Computed properties of NaLaHf2O6 (Cmmm)

The starting structure is that of SrHfO3 (P4/mbm), with Sr replaced by equal parts of Na and La in one ordered arrangement.

Structure relaxed by PBE in our DFT code. Also run on that structure: the hybrid HSEsol (VASP). Relaxed separately: the machine-learned potential MACE-MPA-0 and r2SCAN (our DFT code).

Computing times, on virtual CPUs of a shared Intel Xeon (Granite Rapids) server
Method | k-points | One run
PBE (our DFT code) | 4×4×6 | 33 s on 1 CPU
r2SCAN (our DFT code) | 4×4×6 | 40 s on 1 CPU
HSEsol (VASP) | 2×2×3 | not given
MACE-MPA-0 | n/a | under 1 s on 1 CPU
One run is the wall time to compute the 10-atom cell from scratch, at fixed geometry with those k-points, plus any analysis of its bands, orbitals and charges, which differs between methods.

A machine-learned potential finds that this structure, once disturbed, distorts and gains at least 45 meV per atom. The HSEsol k-mesh misses a band edge, which was reached by a step of 0.25 eV along the PBE bands.

The crystal is orthorhombic, Cmmm (No. 65), with a = 8.081 Å, b = 8.170 Å, c = 4.144 Å. Its sites are O 4j (0, 0.180, 1/2), 4h (0.295, 0, 1/2), 4e (1/4, 1/4, 0); Na 2b (0, 1/2, 0); La 2a (0, 0, 0); Hf 4f (1/4, 1/4, 1/2). Na has 8 O at 2.66 to 2.87 Å; La has 4 O at 2.54 Å; Hf has 6 O at 2.07 to 2.10 Å.

At 0 K, PBE finds it unstable, with imaginary vibration at the zone centre (down to 107i cm⁻¹).

Band gap (eV): PBE gives 2.91, HSEsol gives 4.31, r2SCAN gives 3.52
Formation energy (eV/atom): PBE gives −3.177, MACE-MPA-0 gives −3.410, r2SCAN gives −3.483
Volume per atom (Å³): PBE gives 13.68, MACE-MPA-0 gives 13.49, r2SCAN gives 13.39
Bulk modulus (GPa): PBE gives 150, MACE-MPA-0 gives 159
Harmonic-mean electron mass (m_e): PBE gives 0.932, r2SCAN gives 0.899
Shear modulus (GPa): PBE gives 93, MACE-MPA-0 gives 89

In PBE the gap is indirect; the valence edge is mainly O p; the conduction edge is mainly La f and Hf d.